Relaxed structures from a DFT study of Al on Dy's site in Dy2O3 (Ia-3)

They can include metastable forms and reference structures, such as a clean host or a free molecule. Learned potentials proposed many of the starting structures, and made any amorphous part.

A periodic cell (1 Al, 31 Dy and 48 O atoms, charge +3, net moment 1 μB), relaxed in HSE06:
80
Lattice="0 0 -10.5989 0 10.5989 0 10.5989 0 0" pbc="T T T"
Dy 0.022 5.286 -10.581
Dy 7.991 2.284 -10.543
Dy 2.7 3.02 -10.537
Dy 2.806 8.229 -10.489
Al 10.431 10.471 -10.018
O 3.834 1.368 -9.568
O 6.868 3.886 -9.554
O 9.181 9.293 -9.573
O 1.519 6.693 -9.536
O 1.266 9.656 -9.396
O 9.73 1.318 -9.312
O 1.055 3.811 -9.215
O 6.359 6.796 -9.23
O 4.262 9.089 -9.208
O 6.712 1.025 -9.104
O 3.956 4.25 -9.094
O 9.242 6.374 -9.094
Dy 5.333 2.644 -8.28
Dy 0.012 7.898 -8.281
Dy 2.986 0.03 -7.965
Dy 2.331 5.296 -7.924
Dy 7.627 5.291 -7.938
Dy 8.258 10.565 -7.878
Dy 0.036 2.63 -7.615
Dy 5.295 7.903 -7.584
O 1.368 0.994 -6.814
O 9.25 4.224 -6.82
O 3.924 6.333 -6.762
O 6.66 9.521 -6.797
O 4.247 1.47 -6.707
O 6.357 3.784 -6.667
O 1.056 6.801 -6.657
O 9.564 9.078 -6.678
O 9.113 1.35 -6.373
O 1.508 3.9 -6.361
O 3.75 9.23 -6.355
O 6.802 6.646 -6.343
Dy 2.679 2.321 -5.329
Dy 7.962 2.976 -5.312
Dy 0.02 5.262 -5.321
Dy 5.311 5.279 -5.29
Dy 2.658 7.599 -5.261
Dy 7.926 8.26 -5.321
Dy 0.002 10.589 -5.292
Dy 5.29 10.583 -5.33
O 6.806 1.34 -4.277
O 9.109 6.653 -4.252
O 3.826 3.897 -4.242
O 1.484 9.199 -4.068
O 1.075 1.515 -3.955
O 9.578 3.786 -3.929
O 4.256 6.773 -3.909
O 6.314 9.075 -3.937
O 3.956 1.039 -3.799
O 6.706 4.242 -3.791
O 1.357 6.314 -3.783
O 9.196 9.527 -3.838
Dy 10.492 7.868 -3.086
Dy 5.351 2.654 -2.988
Dy 2.383 0.09 -2.725
Dy 7.553 10.513 -2.722
Dy 3.017 5.271 -2.647
Dy 8.299 5.26 -2.642
Dy 0.079 2.717 -2.346
Dy 5.289 7.911 -2.301
O 9.405 0.868 -1.563
O 1.406 4.232 -1.477
O 6.72 6.348 -1.492
O 3.795 9.5 -1.464
O 6.491 1.488 -1.376
O 4.291 3.764 -1.356
O 9.639 6.853 -1.344
O 10.466 10.555 -1.252
O 1.552 1.36 -1.052
O 9.141 3.858 -1.056
O 3.831 6.639 -1.01
O 6.761 9.218 -1.048
Dy 5.322 0.024 -0.009
Dy 5.361 5.265 -0.006
Dy 7.954 7.625 -0.003

A periodic cell (1 Al, 31 Dy and 48 O atoms, charge +2), relaxed in HSE06:
80
Lattice="0 0 -10.5989 0 10.5989 0 10.5989 0 0" pbc="T T T"
Dy 7.96 2.282 -10.575
Dy 2.605 2.967 -10.574
Dy 2.833 8.172 -10.596
O 1.171 9.725 -9.844
O 9.203 9.398 -9.723
O 3.828 1.379 -9.569
O 1.51 6.724 -9.551
O 6.831 3.92 -9.549
O 9.723 1.4 -9.334
O 1.038 3.844 -9.217
O 6.335 6.821 -9.248
O 4.196 9.105 -9.194
O 6.697 1.048 -9.099
O 3.925 4.263 -9.112
O 9.23 6.425 -9.097
Dy 10.573 7.976 -8.405
Dy 5.319 2.678 -8.299
Dy 7.617 5.316 -7.95
Dy 8.333 10.587 -7.984
Dy 3.071 0.08 -7.927
Dy 2.312 5.317 -7.935
Dy 0.029 2.629 -7.633
Dy 5.302 7.938 -7.588
O 1.376 0.95 -6.84
O 9.239 4.232 -6.842
O 3.912 6.366 -6.774
O 6.684 9.561 -6.817
O 4.251 1.478 -6.686
O 6.349 3.807 -6.679
O 1.028 6.853 -6.698
O 9.601 9.104 -6.729
O 9.139 1.354 -6.372
O 1.505 3.897 -6.352
O 6.802 6.67 -6.344
O 3.771 9.253 -6.333
Dy 2.652 2.298 -5.279
Dy 7.956 2.975 -5.321
Dy 0 5.286 -5.338
Dy 5.297 5.293 -5.304
Dy 2.633 7.63 -5.265
Dy 7.962 8.296 -5.346
Dy 0.013 10.583 -5.278
Dy 5.318 10.584 -5.276
O 3.811 3.895 -4.268
O 9.12 6.682 -4.25
O 6.819 1.354 -4.244
O 1.499 9.224 -3.998
O 1.048 1.499 -3.899
O 9.552 3.788 -3.94
O 4.231 6.774 -3.934
O 6.371 9.085 -3.943
O 6.674 4.248 -3.808
O 1.344 6.331 -3.8
O 9.235 9.534 -3.819
O 3.91 1.028 -3.749
Dy 5.323 2.644 -2.983
Dy 10.516 7.874 -3.019
Dy 2.978 5.245 -2.674
Dy 8.281 5.273 -2.66
Dy 7.629 10.569 -2.638
Dy 2.301 0.097 -2.542
Dy 5.312 7.925 -2.354
Dy 10.558 2.627 -2.274
O 1.347 4.214 -1.5
O 6.697 6.36 -1.509
O 3.887 9.516 -1.486
O 6.394 1.494 -1.364
O 4.228 3.75 -1.369
O 9.576 6.803 -1.361
O 9.291 0.865 -1.35
O 3.834 6.613 -1.084
O 6.753 9.226 -1.063
O 9.087 3.905 -1.042
O 1.252 1.311 -0.863
O 0.923 9.304 -0.684
Dy 5.317 0.015 -0.009
Al 10.377 0.264 -0.008
Dy 5.339 5.254 -0.027
Dy 10.594 5.288 0
Dy 7.954 7.668 -0.022

A periodic cell (1 Al, 31 Dy and 48 O atoms), relaxed in HSE06:
80
Lattice="0 0 -10.5989 0 10.5989 0 10.5989 0 0" pbc="T T T"
Al 0.009 0.009 -10.59
Dy 5.305 0.006 -10.593
Dy 8.027 2.231 -10.557
Dy 2.622 2.964 -10.565
Dy 0.005 5.306 -10.593
Dy 5.305 5.306 -10.593
O 9.269 9.333 -9.754
O 3.841 1.385 -9.551
O 6.837 3.921 -9.553
O 1.507 6.722 -9.568
O 9.771 1.339 -9.323
O 1.275 9.771 -9.26
O 1.048 3.841 -9.214
O 6.365 6.832 -9.238
O 4.2 9.111 -9.233
O 6.721 1.031 -9.092
O 3.932 4.257 -9.087
O 9.245 6.41 -9.098
Dy 0.042 8.027 -8.368
Dy 5.329 2.659 -8.29
Dy 2.964 0.034 -7.976
Dy 7.626 5.322 -7.953
Dy 8.379 10.569 -8.015
Dy 2.309 5.329 -7.94
Dy 0.033 2.623 -7.635
Dy 5.288 7.965 -7.614
O 1.385 1.048 -6.758
O 9.249 4.246 -6.819
O 3.929 6.361 -6.784
O 6.69 9.564 -6.826
O 4.257 1.512 -6.667
O 6.36 3.815 -6.67
O 1.046 6.838 -6.678
O 9.58 9.104 -6.709
O 9.111 1.366 -6.398
O 3.78 9.25 -6.353
O 1.512 3.932 -6.342
O 6.796 6.682 -6.349
Dy 0.006 0.006 -5.293
Dy 5.305 0.006 -5.294
Dy 2.658 2.309 -5.27
Dy 7.965 2.985 -5.311
Dy 0.006 5.306 -5.294
Dy 5.305 5.306 -5.293
Dy 2.645 7.626 -5.277
Dy 7.953 8.301 -5.317
O 6.831 1.361 -4.234
O 3.815 3.929 -4.238
O 9.098 6.678 -4.245
O 1.501 9.245 -4.189
O 1.031 1.507 -3.877
O 9.564 3.773 -3.909
O 4.25 6.796 -3.917
O 6.354 9.099 -3.921
O 3.921 1.046 -3.761
O 6.682 4.25 -3.803
O 1.361 6.365 -3.768
O 9.225 9.563 -3.83
Dy 5.322 2.646 -2.973
Dy 10.576 7.99 -2.952
Dy 2.231 0.042 -2.572
Dy 2.984 5.288 -2.634
Dy 8.301 5.282 -2.646
Dy 7.647 10.576 -2.609
Dy 5.282 7.953 -2.298
Dy 10.569 2.585 -2.22
O 1.366 4.201 -1.488
O 6.678 6.354 -1.5
O 3.889 9.58 -1.495
O 6.41 1.501 -1.354
O 9.563 6.769 -1.374
O 9.333 0.845 -1.33
O 4.246 3.78 -1.349
O 0.845 9.269 -1.266
O 9.104 3.89 -1.019
O 3.772 6.69 -1.035
O 6.769 9.226 -1.036
O 1.339 1.276 -0.828
Dy 7.989 7.647 -0.022
Dy 2.584 8.379 -0.03

A periodic cell (1 Al, 31 Dy and 48 O atoms, charge -1, net moment 1 μB), relaxed in HSE06:
80
Lattice="0 0 -10.5989 0 10.5989 0 10.5989 0 0" pbc="T T T"
Al 0.009 0.009 -10.59
Dy 5.304 0.006 -10.594
Dy 2.631 2.949 -10.58
Dy 0.004 5.304 -10.592
Dy 5.305 5.307 -10.593
Dy 8.039 2.247 -10.55
O 9.272 9.331 -9.752
O 6.819 3.921 -9.557
O 1.504 6.719 -9.558
O 3.837 1.376 -9.534
O 9.769 1.336 -9.32
O 1.279 9.769 -9.264
O 1.067 3.837 -9.222
O 6.361 6.811 -9.234
O 4.194 9.106 -9.235
O 6.717 1.04 -9.096
O 3.936 4.251 -9.089
O 9.247 6.419 -9.093
Dy 0.049 8.04 -8.35
Dy 5.327 2.656 -8.281
Dy 2.946 0.017 -7.965
Dy 7.64 5.308 -7.963
Dy 8.364 10.566 -8.025
Dy 2.317 5.328 -7.943
Dy 0.017 2.634 -7.651
Dy 5.3 7.973 -7.627
O 1.376 1.069 -6.763
O 9.245 4.253 -6.795
O 3.934 6.363 -6.787
O 6.69 9.568 -6.813
O 4.251 1.509 -6.663
O 6.363 3.812 -6.664
O 1.041 6.819 -6.678
O 9.567 9.106 -6.707
O 9.106 1.366 -6.406
O 6.798 6.676 -6.352
O 1.51 3.936 -6.348
O 3.804 9.246 -6.346
Dy 0.006 0.005 -5.295
Dy 5.306 0.007 -5.294
Dy 2.656 2.318 -5.271
Dy 7.974 2.971 -5.297
Dy 0.006 5.305 -5.293
Dy 5.305 5.305 -5.294
Dy 2.635 7.64 -5.292
Dy 7.955 8.294 -5.316
O 6.809 1.365 -4.239
O 3.812 3.935 -4.235
O 9.1 6.675 -4.239
O 1.506 9.246 -4.18
O 1.042 1.504 -3.881
O 9.568 3.789 -3.909
O 4.247 6.8 -3.923
O 6.36 9.101 -3.924
O 3.921 1.042 -3.776
O 6.676 4.248 -3.8
O 1.365 6.36 -3.79
O 9.234 9.543 -3.825
Dy 5.309 2.638 -2.96
Dy 10.593 7.978 -2.936
Dy 2.246 0.046 -2.562
Dy 2.97 5.302 -2.626
Dy 8.294 5.283 -2.644
Dy 7.664 10.593 -2.621
Dy 5.283 7.955 -2.305
Dy 10.563 2.573 -2.236
O 1.364 4.193 -1.493
O 6.675 6.36 -1.498
O 3.893 9.571 -1.493
O 6.417 1.506 -1.352
O 4.251 3.801 -1.353
O 9.544 6.774 -1.365
O 9.329 0.846 -1.326
O 0.846 9.272 -1.269
O 6.774 9.234 -1.053
O 9.105 3.892 -1.03
O 3.788 6.69 -1.031
O 1.336 1.279 -0.832
Dy 7.981 7.662 -0.006
Dy 2.573 8.364 -0.036

A periodic cell (1 Al, 31 Dy and 48 O atoms, charge -2), relaxed in HSE06:
80
Lattice="0 0 -10.5989 0 10.5989 0 10.5989 0 0" pbc="T T T"
Dy 5.365 10.572 -10.584
Dy 2.572 2.956 -10.43
Al 0.723 0.723 -9.876
O 3.994 1.412 -9.624
O 6.827 3.918 -9.578
O 1.498 6.756 -9.531
O 9.686 1.339 -9.354
O 8.876 9.082 -9.371
O 1.244 9.686 -9.261
O 0.975 3.994 -9.188
O 6.3 6.781 -9.239
O 4.217 9.156 -9.202
O 6.755 1.068 -9.101
O 3.914 4.261 -9.07
O 9.235 6.325 -9.117
Dy 10.544 8.024 -8.352
Dy 5.355 2.66 -8.313
Dy 2.955 0.169 -8.027
Dy 7.626 5.297 -7.967
Dy 8.311 10.579 -7.96
Dy 2.286 5.355 -7.939
Dy 0.168 2.573 -7.643
Dy 5.277 7.978 -7.618
O 9.238 4.244 -6.828
O 3.929 6.363 -6.786
O 6.662 9.567 -6.799
O 4.26 1.529 -6.685
O 6.362 3.814 -6.67
O 1.02 6.827 -6.681
O 1.411 0.975 -6.605
O 9.586 9.111 -6.623
O 9.156 1.397 -6.38
O 6.787 6.673 -6.363
O 3.77 9.238 -6.355
O 1.529 3.915 -6.338
Dy 7.977 2.982 -5.322
Dy 5.299 5.3 -5.299
Dy 10.582 5.29 -5.34
Dy 2.632 7.626 -5.302
Dy 7.943 8.283 -5.312
Dy 5.259 10.582 -5.31
Dy 10.572 0.015 -5.233
Dy 2.66 2.286 -5.244
O 6.78 1.36 -4.3
O 9.066 6.632 -4.293
O 1.482 9.235 -4.274
O 3.813 3.929 -4.236
O 6.305 9.067 -3.967
O 9.567 3.8 -3.937
O 4.236 6.787 -3.926
O 3.917 1.02 -3.772
O 1.068 1.498 -3.843
O 6.673 4.236 -3.811
O 1.36 6.3 -3.818
O 9.194 9.512 -3.79
Dy 5.296 2.632 -2.973
Dy -0.001 7.93 -3
Dy 7.599 0 -2.669
Dy 8.283 5.287 -2.656
Dy 2.981 5.277 -2.622
Dy 2.247 10.544 -2.575
Dy 10.578 2.639 -2.288
Dy 5.287 7.943 -2.316
O 9.081 1.228 -1.723
O 6.632 6.306 -1.532
O 1.228 8.876 -1.518
O 3.975 9.586 -1.488
O 6.324 1.483 -1.363
O 4.244 3.772 -1.361
O 1.397 4.218 -1.443
O 9.511 6.809 -1.405
O 6.809 9.194 -1.087
O 9.111 3.976 -1.013
O 3.8 6.662 -1.032
O 1.339 1.245 -0.913
Dy 8.024 2.247 -0.054
Dy 5.29 5.26 -0.017
Dy 0.015 5.365 -0.027
Dy 7.93 7.599 -0.001
Dy 2.639 8.311 -0.021

A periodic cell (1 Al, 31 Dy and 48 O atoms, charge +4), relaxed in HSE06:
80
Lattice="0 0 -10.5989 0 10.5989 0 10.5989 0 0" pbc="T T T"
Dy 0.019 5.287 -10.591
Dy 7.991 2.314 -10.533
Dy 2.705 3.037 -10.511
Dy 2.813 8.222 -10.482
Al 10.44 10.475 -9.86
O 3.789 1.352 -9.614
O 6.852 3.892 -9.56
O 9.178 9.301 -9.58
O 1.511 6.687 -9.543
O 9.719 1.338 -9.271
O 1.279 9.646 -9.339
O 1.049 3.806 -9.221
O 6.357 6.796 -9.238
O 4.273 9.092 -9.207
O 6.701 1.04 -9.099
O 3.933 4.24 -9.124
O 9.242 6.361 -9.113
Dy 5.321 2.648 -8.285
Dy 0.001 7.874 -8.274
Dy 2.997 0.021 -7.949
Dy 2.331 5.298 -7.929
Dy 7.62 5.298 -7.946
Dy 8.233 10.575 -7.856
Dy 0.043 2.636 -7.598
Dy 5.304 7.903 -7.586
O 1.375 0.993 -6.803
O 9.242 4.22 -6.837
O 3.93 6.328 -6.776
O 6.661 9.519 -6.788
O 4.252 1.468 -6.715
O 6.347 3.786 -6.685
O 1.061 6.804 -6.667
O 9.564 9.086 -6.677
O 9.115 1.347 -6.357
O 1.511 3.903 -6.361
O 6.809 6.649 -6.34
O 3.763 9.226 -6.343
Dy 0.01 5.276 -5.36
Dy 2.692 2.329 -5.335
Dy 7.942 2.975 -5.329
Dy 5.312 5.277 -5.296
Dy 2.675 7.584 -5.274
Dy 7.931 8.262 -5.316
Dy 0.001 10.589 -5.297
Dy 5.305 10.585 -5.331
O 6.817 1.336 -4.271
O 9.115 6.655 -4.264
O 3.84 3.89 -4.239
O 1.508 9.185 -4.076
O 9.55 3.82 -3.972
O 1.101 1.511 -3.926
O 4.261 6.769 -3.911
O 6.332 9.089 -3.923
O 3.971 1.037 -3.804
O 6.701 4.241 -3.802
O 1.363 6.277 -3.801
O 9.233 9.526 -3.802
Dy 10.515 7.825 -3.101
Dy 5.37 2.652 -2.981
Dy 2.417 0.046 -2.789
Dy 3.027 5.26 -2.656
Dy 8.27 5.281 -2.656
Dy 7.572 10.509 -2.72
Dy 0.037 2.808 -2.443
Dy 5.284 7.918 -2.304
O 9.493 0.919 -1.541
O 1.422 4.157 -1.488
O 6.711 6.359 -1.498
O 3.781 9.516 -1.455
O 6.53 1.49 -1.37
O 9.646 6.86 -1.354
O 4.284 3.747 -1.35
O 0.035 0.193 -1.134
O 9.131 3.877 -1.087
O 6.763 9.22 -1.053
O 1.169 1.076 -1.036
O 3.825 6.64 -1.015
Dy 5.338 0.019 -0.008
Dy 5.36 5.273 -0.017
Dy 7.95 7.623 -0.012

A periodic cell (1 Al, 31 Dy and 48 O atoms, charge +1, net moment 1 μB), relaxed in HSE06:
80
Lattice="0 0 -10.5989 0 10.5989 0 10.5989 0 0" pbc="T T T"
Dy 5.316 0.007 -10.593
Dy 8.004 2.251 -10.556
Dy 5.306 5.319 -10.593
Dy 2.608 8.401 -10.59
Al 10.486 0.014 -10.489
Dy 2.673 2.97 -10.541
O 9.244 9.333 -9.738
O 3.83 1.368 -9.55
O 6.822 3.932 -9.552
O 1.501 6.727 -9.585
O 9.769 1.343 -9.314
O 1.065 3.826 -9.225
O 6.365 6.834 -9.235
O 4.194 9.106 -9.231
O 1.255 9.74 -9.213
O 6.717 1.035 -9.091
O 3.917 4.238 -9.111
O 9.248 6.391 -9.117
Dy 5.334 2.655 -8.287
Dy 0.033 8.01 -8.347
Dy 2.952 0.026 -7.956
Dy 2.311 5.339 -7.953
Dy 7.629 5.319 -7.956
Dy 8.363 10.576 -7.994
Dy 0.032 2.633 -7.633
Dy 5.291 7.961 -7.612
O 1.385 1.065 -6.756
O 9.252 4.253 -6.813
O 3.934 6.352 -6.791
O 6.692 9.564 -6.827
O 4.255 1.514 -6.674
O 6.356 3.815 -6.672
O 1.048 6.827 -6.677
O 9.571 9.104 -6.701
O 9.115 1.37 -6.393
O 1.516 3.944 -6.355
O 6.801 6.683 -6.348
O 3.788 9.248 -6.339
Dy 0.003 0.011 -5.314
Dy 5.33 0.017 -5.312
Dy 2.669 2.337 -5.291
Dy 7.961 2.989 -5.318
Dy 0.014 5.299 -5.302
Dy 5.313 5.307 -5.291
Dy 2.657 7.613 -5.287
Dy 7.943 8.304 -5.317
O 6.839 1.37 -4.229
O 3.823 3.937 -4.232
O 9.124 6.698 -4.234
O 1.509 9.23 -4.182
O 1.056 1.503 -3.887
O 9.568 3.769 -3.905
O 4.244 6.785 -3.913
O 6.348 9.102 -3.923
O 3.948 1.063 -3.791
O 6.696 4.26 -3.803
O 1.355 6.361 -3.761
O 9.227 9.575 -3.832
Dy 5.336 2.662 -2.972
Dy 10.551 7.981 -2.999
Dy 2.326 0.034 -2.695
Dy 2.977 5.279 -2.627
Dy 8.301 5.287 -2.646
Dy 7.636 10.575 -2.606
Dy 10.537 2.564 -2.26
Dy 5.284 7.945 -2.302
O 1.37 4.1 -1.491
O 6.691 6.355 -1.496
O 3.884 9.566 -1.497
O 6.397 1.504 -1.35
O 9.611 6.806 -1.371
O 9.293 0.872 -1.307
O 4.252 3.786 -1.343
O 0.81 9.478 -1.225
O 9.104 3.899 -1.034
O 3.762 6.696 -1.029
O 6.766 9.221 -1.035
O 1.329 1.084 -0.844
Dy 0.014 5.289 0.001
Dy 7.984 7.642 -0.02

A periodic cell (32 Dy and 48 O atoms), relaxed in DD-RSH-CAM:
80
Lattice="0 0 -10.5989 0 10.5989 0 10.5989 0 0" pbc="T T T"
O 3.803 1.372 -9.554
O 6.796 3.927 -9.554
O 1.496 6.672 -9.554
O 9.103 9.227 -9.554
O 9.554 1.496 -9.227
O 1.045 3.803 -9.227
O 6.344 6.796 -9.227
O 4.255 9.103 -9.227
O 6.672 1.045 -9.103
O 3.927 4.255 -9.103
O 9.227 6.344 -9.103
O 1.372 9.554 -9.103
Dy 5.299 2.65 -8.292
Dy 0 7.949 -8.292
Dy 2.992 0 -7.949
Dy 8.292 0 -7.949
Dy 2.307 5.299 -7.949
Dy 7.606 5.299 -7.949
Dy 0 2.65 -7.607
Dy 5.299 7.949 -7.607
O 1.372 1.045 -6.796
O 9.227 4.255 -6.796
O 3.927 6.344 -6.796
O 6.672 9.554 -6.796
O 4.255 1.496 -6.672
O 6.344 3.803 -6.672
O 1.045 6.796 -6.672
O 9.554 9.103 -6.672
O 9.103 1.372 -6.344
O 1.496 3.927 -6.344
O 6.796 6.672 -6.344
O 3.803 9.227 -6.344
Dy 0 0 -5.299
Dy 5.299 0 -5.299
Dy 2.65 2.307 -5.299
Dy 7.949 2.992 -5.299
Dy 0 5.299 -5.299
Dy 5.299 5.299 -5.299
Dy 2.65 7.606 -5.299
Dy 7.949 8.292 -5.299
O 6.796 1.372 -4.255
O 3.803 3.927 -4.255
O 9.103 6.672 -4.255
O 1.496 9.227 -4.255
O 1.045 1.496 -3.927
O 9.554 3.803 -3.927
O 4.255 6.796 -3.927
O 6.344 9.103 -3.927
O 3.927 1.045 -3.803
O 6.672 4.255 -3.803
O 1.372 6.344 -3.803
O 9.227 9.554 -3.803
Dy 5.299 2.65 -2.992
Dy 0 7.949 -2.992
Dy 2.307 0 -2.65
Dy 7.606 0 -2.65
Dy 2.992 5.299 -2.65
Dy 8.292 5.299 -2.65
Dy 0 2.65 -2.307
Dy 5.299 7.949 -2.307
O 9.227 1.045 -1.496
O 1.372 4.255 -1.496
O 6.672 6.344 -1.496
O 3.927 9.554 -1.496
O 6.344 1.496 -1.372
O 4.255 3.803 -1.372
O 9.554 6.796 -1.372
O 1.045 9.103 -1.372
O 1.496 1.372 -1.045
O 9.103 3.927 -1.045
O 3.803 6.672 -1.045
O 6.796 9.227 -1.045
Dy 0 0 0
Dy 5.299 0 0
Dy 7.949 2.307 0
Dy 2.65 2.992 0
Dy 0 5.299 0
Dy 5.299 5.299 0
Dy 7.949 7.606 0
Dy 2.65 8.292 0

A periodic cell (1 Al, 31 Dy and 48 O atoms, charge +3, net moment 1 μB), relaxed in DD-RSH-CAM:
80
Lattice="0 0 -10.5989 0 10.5989 0 10.5989 0 0" pbc="T T T"
Dy 0.023 5.285 -10.584
Dy 7.997 2.275 -10.549
Dy 2.721 3.052 -10.516
Dy 2.8 8.226 -10.485
Al 10.406 10.446 -10.031
O 3.837 1.38 -9.562
O 6.871 3.882 -9.553
O 9.172 9.281 -9.56
O 1.514 6.693 -9.532
O 1.247 9.658 -9.408
O 9.731 1.292 -9.316
O 1.06 3.82 -9.21
O 6.366 6.796 -9.23
O 4.253 9.098 -9.207
O 6.712 1.028 -9.108
O 3.966 4.261 -9.086
O 9.241 6.372 -9.1
Dy 5.34 2.647 -8.273
Dy 0.008 7.899 -8.28
Dy 2.98 0.034 -7.965
Dy 2.331 5.302 -7.917
Dy 7.628 5.29 -7.937
Dy 8.254 10.562 -7.881
Dy 0.037 2.624 -7.622
Dy 5.291 7.904 -7.589
O 1.368 0.999 -6.808
O 9.249 4.218 -6.818
O 3.922 6.338 -6.755
O 6.658 9.517 -6.793
O 4.245 1.468 -6.709
O 6.364 3.787 -6.664
O 1.055 6.796 -6.657
O 9.558 9.079 -6.678
O 9.114 1.349 -6.379
O 1.502 3.898 -6.363
O 3.752 9.231 -6.357
O 6.795 6.647 -6.347
Dy 2.679 2.324 -5.331
Dy 7.963 2.97 -5.309
Dy 0.018 5.261 -5.321
Dy 5.31 5.278 -5.289
Dy 2.658 7.598 -5.263
Dy 7.922 8.257 -5.318
Dy 5.291 10.584 -5.33
Dy 10.595 10.589 -5.296
O 6.804 1.338 -4.269
O 3.828 3.897 -4.237
O 9.112 6.652 -4.25
O 1.474 9.192 -4.08
O 1.08 1.507 -3.955
O 9.575 3.788 -3.927
O 4.252 6.77 -3.907
O 6.317 9.082 -3.932
O 3.953 1.038 -3.804
O 6.706 4.239 -3.795
O 1.355 6.318 -3.785
O 9.195 9.522 -3.848
Dy 10.486 7.871 -3.079
Dy 5.353 2.654 -2.986
Dy 2.383 0.071 -2.747
Dy 7.57 10.515 -2.711
Dy 3.014 5.273 -2.646
Dy 8.295 5.261 -2.642
Dy 0.067 2.711 -2.353
Dy 5.289 7.914 -2.304
O 9.416 0.869 -1.552
O 1.41 4.22 -1.474
O 6.72 6.353 -1.489
O 3.787 9.498 -1.462
O 6.489 1.484 -1.376
O 4.297 3.777 -1.355
O 9.632 6.842 -1.346
O 10.467 10.537 -1.231
O 1.613 1.409 -1.088
O 9.142 3.857 -1.059
O 3.834 6.642 -1.008
O 6.753 9.22 -1.048
Dy 5.319 0.027 -0.009
Dy 5.369 5.272 -0.003
Dy 7.955 7.63 -0.006

A periodic cell (1 Al, 31 Dy and 48 O atoms, charge +2), relaxed in DD-RSH-CAM:
80
Lattice="0 0 -10.5989 0 10.5989 0 10.5989 0 0" pbc="T T T"
Dy 7.963 2.277 -10.577
Dy 2.603 2.971 -10.568
Dy 2.825 8.181 -10.592
O 1.162 9.728 -9.855
O 9.209 9.402 -9.729
O 3.832 1.381 -9.562
O 6.828 3.92 -9.553
O 1.504 6.727 -9.553
O 9.732 1.39 -9.34
O 1.037 3.85 -9.216
O 6.34 6.822 -9.248
O 4.192 9.108 -9.19
O 6.699 1.049 -9.103
O 3.925 4.261 -9.111
O 9.227 6.429 -9.105
Dy 10.571 7.978 -8.41
Dy 5.322 2.68 -8.297
Dy 7.615 5.314 -7.953
Dy 8.335 10.587 -7.989
Dy 3.08 0.083 -7.919
Dy 2.314 5.32 -7.937
Dy 0.032 2.626 -7.635
Dy 5.3 7.935 -7.589
O 1.383 0.956 -6.833
O 9.24 4.231 -6.841
O 3.913 6.365 -6.77
O 6.685 9.558 -6.816
O 4.254 1.48 -6.682
O 6.354 3.81 -6.68
O 1.027 6.847 -6.7
O 9.595 9.105 -6.733
O 9.141 1.354 -6.38
O 1.503 3.896 -6.359
O 6.799 6.672 -6.348
O 3.78 9.252 -6.331
Dy 2.653 2.302 -5.277
Dy 7.958 2.973 -5.322
Dy 0.002 5.278 -5.336
Dy 5.298 5.29 -5.302
Dy 2.635 7.626 -5.269
Dy 7.955 8.297 -5.343
Dy 0.013 10.585 -5.281
Dy 5.32 10.587 -5.274
O 3.812 3.897 -4.262
O 9.122 6.679 -4.257
O 6.819 1.352 -4.24
O 1.495 9.22 -3.999
O 1.05 1.495 -3.895
O 9.551 3.786 -3.938
O 4.23 6.773 -3.933
O 6.37 9.09 -3.939
O 6.678 4.245 -3.81
O 1.345 6.332 -3.805
O 9.235 9.531 -3.826
O 3.905 1.031 -3.748
Dy 5.323 2.645 -2.986
Dy 10.511 7.87 -3.027
Dy 2.979 5.248 -2.671
Dy 8.284 5.272 -2.661
Dy 7.633 10.565 -2.634
Dy 2.293 0.096 -2.542
Dy 5.31 7.926 -2.35
Dy 10.559 2.621 -2.269
O 1.351 4.208 -1.499
O 6.696 6.357 -1.507
O 3.88 9.518 -1.483
O 6.396 1.49 -1.367
O 4.228 3.754 -1.368
O 9.575 6.801 -1.367
O 9.295 0.854 -1.336
O 3.832 6.621 -1.079
O 6.746 9.226 -1.064
O 9.09 3.899 -1.043
O 1.246 1.308 -0.855
O 0.92 9.32 -0.668
Dy 5.316 0.015 -0.008
Al 10.38 0.264 -0.007
Dy 5.334 5.26 -0.022
Dy 10.594 5.289 -0.005
Dy 7.954 7.67 -0.032

A periodic cell (1 Al, 31 Dy and 48 O atoms, charge +1, net moment 1 μB), relaxed in DD-RSH-CAM:
80
Lattice="0 0 -10.5989 0 10.5989 0 10.5989 0 0" pbc="T T T"
Dy 5.3 0 -10.582
Dy 8.026 2.244 -10.565
Dy 2.631 2.966 -10.559
Dy 5.283 5.283 -10.585
O 9.32 9.406 -9.897
O 3.836 1.371 -9.544
O 6.834 3.917 -9.546
O 1.507 6.713 -9.544
O 9.776 1.337 -9.341
O 1.135 9.739 -9.274
O 1.055 3.848 -9.212
O 6.344 6.809 -9.237
O 4.145 9.11 -9.232
O 6.736 1.024 -9.094
O 3.936 4.238 -9.082
O 9.235 6.457 -9.096
Dy 5.33 2.645 -8.283
Dy 0.072 7.934 -8.271
Dy 2.937 0.037 -7.97
Dy 8.371 0.03 -7.95
Dy 2.337 5.31 -7.932
Dy 7.614 5.316 -7.939
Dy 0.041 2.637 -7.641
Dy 5.277 7.969 -7.619
O 1.373 1.054 -6.757
O 9.249 4.253 -6.818
O 3.93 6.368 -6.771
O 6.693 9.572 -6.821
O 4.241 1.49 -6.68
O 6.36 3.815 -6.669
O 1.057 6.827 -6.668
O 9.561 9.116 -6.737
O 9.107 1.376 -6.399
O 6.783 6.689 -6.353
O 3.775 9.25 -6.359
O 1.51 3.932 -6.347
Dy 0.014 0.012 -5.28
Dy 5.302 0.008 -5.291
Dy 2.665 2.317 -5.275
Dy 7.958 2.99 -5.302
Dy 0.009 5.293 -5.277
Dy 5.305 5.304 -5.287
Dy 2.66 7.629 -5.259
Dy 7.943 8.296 -5.312
O 6.834 1.359 -4.232
O 3.82 3.929 -4.234
O 9.106 6.683 -4.247
O 1.498 9.247 -4.193
O 1.042 1.505 -3.882
O 9.565 3.778 -3.908
O 4.257 6.798 -3.903
O 6.359 9.104 -3.901
O 3.926 1.05 -3.771
O 6.686 4.246 -3.803
O 1.365 6.37 -3.769
O 9.226 9.558 -3.839
Dy 5.325 2.641 -2.969
Dy 10.578 7.994 -2.948
Dy 8.309 5.273 -2.662
Dy 2.251 0.043 -2.59
Dy 2.981 5.286 -2.634
Dy 7.657 10.578 -2.612
Dy 5.276 7.953 -2.293
Dy 10.578 2.6 -2.237
O 1.368 4.202 -1.479
O 6.679 6.342 -1.488
O 3.9 9.572 -1.488
O 6.415 1.481 -1.35
O 9.561 6.757 -1.376
O 9.359 0.856 -1.33
O 4.241 3.777 -1.348
O 0.852 9.317 -1.282
O 9.114 3.894 -1.025
O 3.767 6.691 -1.032
O 6.818 9.22 -0.984
O 1.354 1.292 -0.833
Al 0.076 0.118 -0.077
Dy 7.929 7.544 -0.062
Dy 0.018 5.298 0
Dy 2.56 8.367 -0.042
